Relaxed structures: CrRh

Shear strain was applied to CrRh between [010] and [001]. The strain is the decrease of the right angle between them, in hundredths of a radian. Indices refer to the conventional cell of the ordered crystal (Pmma). On the hexagonal axes of the simpler crystal in which Cr and Rh aren't told apart, [001] is of the type <10-10> and [010] is of the type <11-20>. Only the atoms relaxed in the strained cells.

CrRh (Pmma), relaxed in OFR2 (VASP):
{"group": "Pmma", "cell": {"a": 4.135, "b": 2.628, "c": 4.559}, "sites": [["Cr", "2e", 0.25, 0, 0.8395], ["Rh", "2f", 0.25, 0.5, 0.3182]]}

CrRh (Pmma), +1.8% shear strain between [010] and [001], relaxed in r2SCAN (VASP):
{"group": "P2_1/m", "cell": {"a": 2.641, "b": 4.15, "c": 4.585, "beta": 91.03}, "sites": [["Cr", "2e", 0.001, 0.75, 0.1595], ["Rh", "2e", 0.4935, 0.75, 0.6822]]}

CrRh (Pmma), +1.8% shear strain between [010] and [001], relaxed in PBEsol (VASP):
{"group": "P2_1/m", "cell": {"a": 2.627, "b": 4.141, "c": 4.552, "beta": 91.03}, "sites": [["Cr", "2e", 0.0008, 0.75, 0.1617], ["Rh", "2e", 0.4941, 0.75, 0.6816]]}

CrRh (Pmma), +1.8% shear strain between [010] and [001], relaxed in OFR2 (VASP):
{"group": "P2_1/m", "cell": {"a": 2.628, "b": 4.135, "c": 4.559, "beta": 91.03}, "sites": [["Cr", "2e", 0.001, 0.75, 0.1604], ["Rh", "2e", 0.4938, 0.75, 0.6818]]}

CrRh (Pmma), +3.6% shear strain between [010] and [001], relaxed in r2SCAN (VASP):
{"group": "P2_1/m", "cell": {"a": 2.641, "b": 4.15, "c": 4.586, "beta": 92.06}, "sites": [["Cr", "2e", 0.002, 0.75, 0.1592], ["Rh", "2e", 0.4869, 0.75, 0.6822]]}

CrRh (Pmma), +3.6% shear strain between [010] and [001], relaxed in PBEsol (VASP):
{"group": "P2_1/m", "cell": {"a": 2.627, "b": 4.141, "c": 4.553, "beta": 92.06}, "sites": [["Cr", "2e", 0.0017, 0.75, 0.1614], ["Rh", "2e", 0.488, 0.75, 0.6816]]}

CrRh (Pmma), +3.6% shear strain between [010] and [001], relaxed in OFR2 (VASP):
{"group": "P2_1/m", "cell": {"a": 2.629, "b": 4.135, "c": 4.56, "beta": 92.06}, "sites": [["Cr", "2e", 0.002, 0.75, 0.16], ["Rh", "2e", 0.4873, 0.75, 0.6817]]}

CrRh (Pmma), +5.4% shear strain between [010] and [001], relaxed in r2SCAN (VASP):
{"group": "P2_1/m", "cell": {"a": 2.642, "b": 4.15, "c": 4.587, "beta": 93.09}, "sites": [["Cr", "2e", 0.0032, 0.75, 0.1586], ["Rh", "2e", 0.4797, 0.75, 0.6821]]}

CrRh (Pmma), +5.4% shear strain between [010] and [001], relaxed in PBEsol (VASP):
{"group": "P2_1/m", "cell": {"a": 2.628, "b": 4.141, "c": 4.554, "beta": 93.09}, "sites": [["Cr", "2e", 0.0028, 0.75, 0.1609], ["Rh", "2e", 0.4814, 0.75, 0.6816]]}

CrRh (Pmma), +5.4% shear strain between [010] and [001], relaxed in OFR2 (VASP):
{"group": "P2_1/m", "cell": {"a": 2.629, "b": 4.135, "c": 4.561, "beta": 93.09}, "sites": [["Cr", "2e", 0.0031, 0.75, 0.1596], ["Rh", "2e", 0.4804, 0.75, 0.6817]]}
